Monoclinic CaAu2Sn2 from first principles

CaAu2Sn2 was modelled from BaAu2Sb2 (P21/m) by replacing Sb by Sn, then replacing Ba by Ca.

How was it computed?
Our DFT code relaxed the cell in r2SCAN, with our DFT code's soft PAW datasets, plane waves to 500 eV, Gaussian smearing of 0.1 eV. A copy was also relaxed with PBEsol (our DFT code), the machine-learned potential PET-OMat-S and BEEF-vdW (VASP).

Computing times, on virtual CPUs of a shared AMD EPYC server
Method | k-points | One run
r2SCAN (our DFT code) | 6×7×3 | 75 s on 1 CPU
PBEsol (our DFT code) | 6×7×3 | 53 s on 1 CPU
BEEF-vdW (VASP) | 6×7×3 | not given
TPSS (VASP) | 6×7×3 | not given
PET-OMat-S | n/a | under 1 s on 1 CPU
One run is the wall time to compute the 10-atom cell from scratch, at fixed geometry with those k-points, plus any analysis of its bands, orbitals and charges, which differs between methods.

BEEF-vdW is a GGA with nonlocal correlation for dispersion forces, fitted with surface chemistry in mind. The density of states is a broadened average over interpolated bands, and can be 20% or more from the value at the Fermi level itself.

Where are the atoms?
The crystal is monoclinic (P21/m). Its primitive cell in POSCAR format:
CaAu2Sn2
1.0
4.9867 0 -0.2754
0 4.5748 0
-0.8166 0 10.8014
Sn Ca Au
4 2 4
Direct
0.3052 0.75 0.8833
0.6948 0.25 0.1167
0.774 0.75 0.513
0.226 0.25 0.487
0.266 0.75 0.2372
0.734 0.25 0.7628
0.314 0.75 0.6366
0.686 0.25 0.3634
0.8266 0.75 0.9956
0.1734 0.25 0.0044

What does the calculation predict?
Property | r2SCAN | PBEsol | PET-OMat-S | BEEF-vdW
Formation energy (eV/atom) | −0.503 | −0.519 | −0.503 | −0.424
Volume per atom (Å³) | 24.54 | 24.06 | 25.29 | 26.29
Bulk modulus (GPa) | n/a | 70 | 62 | n/a
Density of states at E_F (states/eV per atom) | 0.29 | 0.33 | n/a | 0.36
Highest phonon at Γ (cm⁻¹) | 170 | 174 | 163 | n/a

It has no band gap in r2SCAN. With 9×9×4 k-points in place of 6×7×3, r2SCAN gives a density of states at E_F of 0.32 states/eV per atom.

What is known of its stability?
At 0 K, r2SCAN finds no imaginary vibration at the zone centre.